Relaxed structures: SnSi5

One point defect at a time was put into SnSi5: Sn vacancy; Si-on-Sn antisite. The perfect cell has 36 atoms. Its lattice was held, and the atoms relaxed.

A neutral Sn vacancy in SnSi5 (Cmc21), 36-atom cell, relaxed in r2SCAN:
35
Lattice="5.9205 -5.6009 0 -5.9205 -5.6009 0 0 0 -12.8701" pbc="T T T"
Si -1.973 -8.358 -11.979
Si 1.973 -8.356 -11.981
Si -0.001 -2.757 -11.979
Si -1.96 -6.005 -11.695
Si 1.973 -6.002 -11.68
Si -0.014 -0.404 -11.695
Si -3.947 -4.92 -10.895
Si 0.004 -4.888 -10.86
Si 3.943 -4.888 -10.86
Si -3.947 -5.049 -8.574
Si 0.053 -4.893 -8.5
Si 3.894 -4.893 -8.5
Si -1.97 -5.694 -7.579
Si -0.003 -0.093 -7.579
Si 1.973 -5.849 -7.455
Sn -1.756 -8.252 -7.186
Sn -0.217 -2.651 -7.186
Si 0.623 -8.353 -5.692
Si -2.597 -2.752 -5.692
Si 1.973 -2.809 -5.62
Si 0.055 -10.76 -5.267
Si -2.028 -5.159 -5.267
Si 1.973 -5.109 -5.197
Si -3.947 -6.339 -4.46
Si 0.037 -6.292 -4.484
Si 3.91 -6.292 -4.484
Si -3.947 -6.355 -2.106
Si 0.007 -6.35 -2.123
Si 3.94 -6.35 -2.123
Si -0.007 -11.07 -1.159
Si -1.967 -5.469 -1.159
Si 1.973 -5.473 -1.143
Sn -0.002 -8.553 -0.769
Sn -1.971 -2.952 -0.769
Sn 1.973 -2.955 -0.762

A neutral Sn vacancy in SnSi5 (Cmc21), 36-atom cell, relaxed in PBEsol:
35
Lattice="5.904 -5.5831 0 -5.904 -5.5831 0 0 0 -12.8273" pbc="T T T"
Si -1.972 -8.343 -11.926
Si 1.968 -8.342 -11.947
Si 0.004 -2.76 -11.926
Si -1.955 -5.995 -11.637
Si 1.968 -5.996 -11.647
Si -0.013 -0.412 -11.637
Si -3.936 -4.899 -10.845
Si 0.011 -4.889 -10.814
Si 3.925 -4.889 -10.814
Si -3.936 -4.928 -8.51
Si 0.077 -4.92 -8.452
Si 3.859 -4.92 -8.452
Si -1.968 -5.677 -7.554
Si 0.001 -0.094 -7.554
Si 1.968 -5.903 -7.352
Sn -1.773 -8.24 -7.17
Sn -0.195 -2.657 -7.17
Si 0.652 -8.287 -5.762
Si -2.62 -2.703 -5.762
Si 1.968 -2.771 -5.598
Si 0.046 -10.686 -5.26
Si -2.014 -5.103 -5.26
Si 1.968 -5.061 -5.13
Si -3.936 -6.28 -4.453
Si 0.025 -6.269 -4.495
Si 3.911 -6.269 -4.495
Si -3.936 -6.333 -2.1
Si 0.001 -6.342 -2.132
Si 3.935 -6.342 -2.132
Si -0.01 -11.05 -1.142
Si -1.958 -5.467 -1.142
Si 1.968 -5.474 -1.149
Sn -0.009 -8.532 -0.767
Sn 1.968 -2.953 -0.764
Sn -1.959 -2.949 -0.767

A neutral Si-on-Sn antisite in SnSi5 (Cmc21), 36-atom cell, relaxed in r2SCAN:
36
Lattice="5.9205 -5.6009 0 -5.9205 -5.6009 0 0 0 -12.8701" pbc="T T T"
Si -1.98 -8.313 -11.97
Si 1.973 -8.308 -12
Si 0.006 -2.712 -11.97
Si -1.984 -5.953 -11.669
Si 1.973 -5.962 -11.716
Si 0.01 -0.352 -11.669
Si 0.009 -4.863 -10.882
Si 3.938 -4.863 -10.882
Si -3.947 -4.802 -10.835
Si 0.03 -4.944 -8.526
Si 3.917 -4.944 -8.526
Si -3.947 -4.676 -8.454
Si 1.973 -5.95 -7.566
Si -2 -5.752 -7.613
Si 0.026 -0.151 -7.613
Sn -1.99 -8.294 -7.234
Sn 0.016 -2.693 -7.234
Si 1.973 -8.279 -7.087
Si 0.086 -8.464 -5.673
Si -2.059 -2.863 -5.673
Si 1.973 -2.896 -5.559
Si 0.007 -10.83 -5.287
Si 1.973 -5.254 -5.269
Si -1.98 -5.229 -5.287
Si -0.002 -6.35 -4.477
Si 3.949 -6.35 -4.477
Si -3.947 -6.347 -4.462
Si -3.947 -6.321 -2.103
Si -0.009 -6.333 -2.115
Si 3.956 -6.333 -2.115
Si 1.973 -5.433 -1.179
Si 0.002 -11.034 -1.146
Si -1.976 -5.433 -1.146
Sn -0.011 -8.517 -0.748
Sn -1.962 -2.916 -0.748
Sn 1.973 -2.917 -0.75

A neutral Si-on-Sn antisite in SnSi5 (Cmc21), 36-atom cell, relaxed in PBEsol:
36
Lattice="5.904 -5.5831 0 -5.904 -5.5831 0 0 0 -12.8273" pbc="T T T"
Si 1.968 -8.282 -11.955
Si -1.975 -8.285 -11.922
Si 0.007 -2.701 -11.922
Si 1.968 -5.942 -11.675
Si -1.98 -5.933 -11.623
Si 0.012 -0.35 -11.623
Si -3.936 -4.785 -10.798
Si 0.009 -4.845 -10.847
Si 3.927 -4.845 -10.847
Si 0.033 -4.933 -8.495
Si 3.903 -4.933 -8.495
Si -3.936 -4.659 -8.425
Si -1.995 -5.733 -7.588
Si 0.027 -0.15 -7.588
Si 1.968 -5.934 -7.537
Sn -1.987 -8.271 -7.213
Sn 0.019 -2.688 -7.213
Si 1.968 -8.257 -7.063
Si 0.083 -8.438 -5.656
Si -2.051 -2.854 -5.656
Si 1.968 -2.886 -5.537
Si 0.006 -10.793 -5.266
Si -1.974 -5.21 -5.266
Si 1.968 -5.236 -5.247
Si -3.936 -6.325 -4.457
Si -0.004 -6.333 -4.472
Si 3.94 -6.333 -4.472
Si -3.936 -6.297 -2.102
Si -0.01 -6.31 -2.115
Si 3.946 -6.31 -2.115
Si 1.968 -5.42 -1.175
Si 0.002 -11.004 -1.136
Si -1.97 -5.42 -1.136
Sn -0.013 -8.487 -0.752
Sn -1.955 -2.904 -0.752
Sn 1.968 -2.905 -0.754
